SnSi4C7 (P-6)

This crystal was modelled from GeSi4C7 (P-6; itself made from C by substitution) by replacing Ge by Sn.

How was it computed?
PBE+D3(BJ): plane-wave DFT (VASP), gave the structure
HSE06@PBE: hybrid DFT (GPAW), at the PBE+D3(BJ) geometry

Computing times, on virtual CPUs of a shared server
Method | k-points | One run
PBE+D3(BJ) (VASP) | 6×6×4 | not given
HSE06@PBE (GPAW) | 3×3×2 | 68 s on 2 CPUs
One run is the wall time to compute the 12-atom cell from scratch, at fixed geometry with those k-points, plus any analysis of its bands, orbitals and charges, which differs between methods.

The formation energy's elemental references include diamond-cubic C.

Where are the atoms?
The crystal is hexagonal (P-6). Its primitive cell in extended XYZ format, in Å:
12
Lattice="2.6522 4.5938 0 2.6522 -4.5938 0 0 0 -6.5111" pbc="T T T"
C 0 0 -3.256
C 1.771 -0.38 0
C 2.652 -1.531 0
C 2.652 -1.531 -3.256
C 4.09 -1.344 0
C 2.652 1.531 -3.256
C 2.096 -2.87 0
Si 0 0 0
Si 3.521 -3.056 -3.256
Si 3.538 -0.017 -3.256
Si 0.898 -1.522 -3.256
Sn 2.652 1.531 0

Si has 3 C at 1.75 to 1.81 Å; Sn has 3 C at 2.10 Å.

What does the calculation predict?
Property | PBE+D3(BJ) | HSE06@PBE
Band gap (eV) | 0.24 | 0.76
Formation energy (eV/atom) | 0.458 | n/a
Volume per atom (Å³) | 13.22 | n/a

The PBE+D3(BJ) gap is so narrow that the bands may be crossed or inverted.

What is known of its stability?
In PBE+D3(BJ) it is unstable against its elements.